Relaxed structures: Mg2YPd2

In Mg2YPd2, every Pd atom was replaced by Fe, Cu or Ru. Each began in the structure of Mg2YPd2, and the atoms and the lattice relaxed within its symmetry.

Mg2YPd2 (I4/mmm), relaxed in LDA (VASP):
{"group": "I4/mmm", "cell": {"a": 3.944, "c": 12.278}, "sites": [["Mg", "4d", 0, 0.5, 0.25], ["Pd", "4e", 0, 0, 0.394], ["Y", "2a", 0, 0, 0]]}

Mg2YPd2 (I4/mmm), relaxed in r2SCAN+rVV10 (our DFT code):
{"group": "I4/mmm", "cell": {"a": 4.019, "c": 12.319}, "sites": [["Mg", "4d", 0, 0.5, 0.25], ["Pd", "4e", 0, 0, 0.3931], ["Y", "2a", 0, 0, 0]]}

Mg2YFe2 (I4/mmm), spin-polarized, relaxed in PBEsol (our DFT code):
{"group": "I4/mmm", "cell": {"a": 4.073, "c": 11.216}, "sites": [["Fe", "4e", 0, 0, 0.4093], ["Mg", "4d", 0, 0.5, 0.25], ["Y", "2a", 0, 0, 0]]}

Mg2YFe2 (I4/mmm), spin-polarized, relaxed in r2SCAN+rVV10 (our DFT code):
{"group": "I4/mmm", "cell": {"a": 4.128, "c": 11.509}, "sites": [["Fe", "4e", 0, 0, 0.4078], ["Mg", "4d", 0, 0.5, 0.25], ["Y", "2a", 0, 0, 0]]}

Mg2YFe2 (I4/mmm), spin-polarized, relaxed in HSE06 (our DFT code) (doubtful):
{"group": "I4/mmm", "cell": {"a": 4.158, "c": 12.375}, "sites": [["Fe", "4e", 0, 0, 0.4046], ["Mg", "4d", 0, 0.5, 0.25], ["Y", "2a", 0, 0, 0]]}

Mg2YCu2 (I4/mmm), relaxed in PBEsol (our DFT code):
{"group": "I4/mmm", "cell": {"a": 4.009, "c": 11.85}, "sites": [["Cu", "4e", 0, 0, 0.4005], ["Mg", "4d", 0, 0.5, 0.25], ["Y", "2a", 0, 0, 0]]}

Mg2YCu2 (I4/mmm), relaxed in r2SCAN+rVV10 (our DFT code):
{"group": "I4/mmm", "cell": {"a": 4.034, "c": 11.836}, "sites": [["Cu", "4e", 0, 0, 0.4003], ["Mg", "4d", 0, 0.5, 0.25], ["Y", "2a", 0, 0, 0]]}

Mg2YCu2 (I4/mmm), relaxed in HSE06 (our DFT code):
{"group": "I4/mmm", "cell": {"a": 4.038, "c": 12.207}, "sites": [["Cu", "4e", 0, 0, 0.4006], ["Mg", "4d", 0, 0.5, 0.25], ["Y", "2a", 0, 0, 0]]}

Mg2YRu2 (I4/mmm), spin-polarized, unstable to distortion according to a learned potential, relaxed in PBEsol (our DFT code):
{"group": "I4/mmm", "cell": {"a": 4.151, "c": 11.269}, "sites": [["Mg", "4d", 0, 0.5, 0.25], ["Ru", "4e", 0, 0, 0.3984], ["Y", "2a", 0, 0, 0]]}

Mg2YRu2 (I4/mmm), spin-polarized, unstable to distortion according to a learned potential, relaxed in LDA (VASP) (doubtful):
{"group": "I4/mmm", "cell": {"a": 4.123, "c": 11.079}, "sites": [["Mg", "4d", 0, 0.5, 0.25], ["Ru", "4e", 0, 0, 0.3982], ["Y", "2a", 0, 0, 0]]}

Mg2YRu2 (I4/mmm), spin-polarized, unstable to distortion according to a learned potential, relaxed in r2SCAN+rVV10 (our DFT code):
{"group": "I4/mmm", "cell": {"a": 4.134, "c": 11.626}, "sites": [["Mg", "4d", 0, 0.5, 0.25], ["Ru", "4e", 0, 0, 0.4013], ["Y", "2a", 0, 0, 0]]}

Mg2YRu2 (I4/mmm), spin-polarized, unstable to distortion according to a learned potential, relaxed in HSE06 (our DFT code):
{"group": "I4/mmm", "cell": {"a": 4.129, "c": 11.831}, "sites": [["Mg", "4d", 0, 0.5, 0.25], ["Ru", "4e", 0, 0, 0.4035], ["Y", "2a", 0, 0, 0]]}

Mg2YCu2 (I4/mmm), held on the lattice of Mg2YPd2, relaxed in r2SCAN (our DFT code):
{"group": "I4/mmm", "cell": {"a": 4.038, "c": 12.337}, "sites": [["Cu", "4e", 0, 0, 0.4022], ["Mg", "4d", 0, 0.5, 0.25], ["Y", "2a", 0, 0, 0]]}

Mg2YCu2 (I4/mmm), held on the lattice of Mg2YPd2, relaxed in PBEsol (our DFT code):
{"group": "I4/mmm", "cell": {"a": 3.989, "c": 12.391}, "sites": [["Cu", "4e", 0, 0, 0.4026], ["Mg", "4d", 0, 0.5, 0.25], ["Y", "2a", 0, 0, 0]]}

Mg2YCu2 (I4/mmm), held on the lattice of Mg2YPd2, relaxed in r2SCAN+rVV10 (our DFT code):
{"group": "I4/mmm", "cell": {"a": 4.019, "c": 12.316}, "sites": [["Cu", "4e", 0, 0, 0.4023], ["Mg", "4d", 0, 0.5, 0.25], ["Y", "2a", 0, 0, 0]]}

Mg2YCu2 (I4/mmm), held on the lattice of Mg2YPd2, relaxed in HSE06 (our DFT code):
{"group": "I4/mmm", "cell": {"a": 4.033, "c": 12.469}, "sites": [["Cu", "4e", 0, 0, 0.4015], ["Mg", "4d", 0, 0.5, 0.25], ["Y", "2a", 0, 0, 0]]}
